Relaxed structures: Pt2SSe2Te

One point defect at a time was put into Pt2SSe2Te: S-on-Se antisite (site 1 of 2); S-on-Se antisite (site 2 of 2). The perfect cell has 24 atoms. Its lattice was held, and the atoms relaxed.

Pt2SSe2Te (P3m1), relaxed in PBE+D3(BJ):
{"group": "P3m1", "cell": {"a": 3.804, "c": 9.556}, "sites": [["Pt", "1a", 0, 0, 0.4962], ["Pt", "1a", 0, 0, 0.9943], ["S", "1b", "1/3", "2/3", 0.379], ["Se", "1b", "1/3", "2/3", 0.8574], ["Se", "1c", "2/3", "1/3", 0.6274], ["Te", "1c", "2/3", "1/3", 0.1456]]}

A neutral S-on-Se antisite (site 1 of 2) in Pt2SSe2Te (P3m1), 24-atom cell, relaxed in PBE+D3(BJ):
{"group": "P3m1", "cell": {"a": 7.607, "c": 9.556}, "sites": [["Pt", "1c", "2/3", "1/3", 0.0058], ["Pt", "1c", "2/3", "1/3", 0.5032], ["Pt", "3d", 0.1647, 0.3294, 0.5016], ["Pt", "3d", 0.1667, 0.3333, 0.0064], ["S", "1a", 0, 0, 0.3865], ["S", "1b", "1/3", "2/3", 0.6119], ["S", "3d", 0.3347, 0.1674, 0.6213], ["Se", "1b", "1/3", "2/3", 0.1428], ["Se", "3d", 0.3338, 0.1669, 0.1435], ["Se", "3d", 0.5009, 0.0018, 0.3705], ["Te", "1a", 0, 0, 0.8555], ["Te", "3d", 0.0001, 0.5, 0.8547]]}

A neutral S-on-Se antisite (site 2 of 2) in Pt2SSe2Te (P3m1), 24-atom cell, relaxed in PBE+D3(BJ):
{"group": "P3m1", "cell": {"a": 7.607, "c": 9.556}, "sites": [["Pt", "1b", "1/3", "2/3", 0.006], ["Pt", "1b", "1/3", "2/3", 0.5029], ["Pt", "3d", 0.3285, 0.1643, 0.008], ["Pt", "3d", 0.3332, 0.1666, 0.5033], ["S", "1a", 0, 0, 0.1307], ["S", "1a", 0, 0, 0.6199], ["S", "3d", 0.0005, 0.5002, 0.6207], ["Se", "1c", "2/3", "1/3", 0.3725], ["Se", "3d", 0.0013, 0.5007, 0.1441], ["Se", "3d", 0.1667, 0.3334, 0.3714], ["Te", "1c", "2/3", "1/3", 0.8624], ["Te", "3d", 0.1669, 0.3337, 0.8544]]}
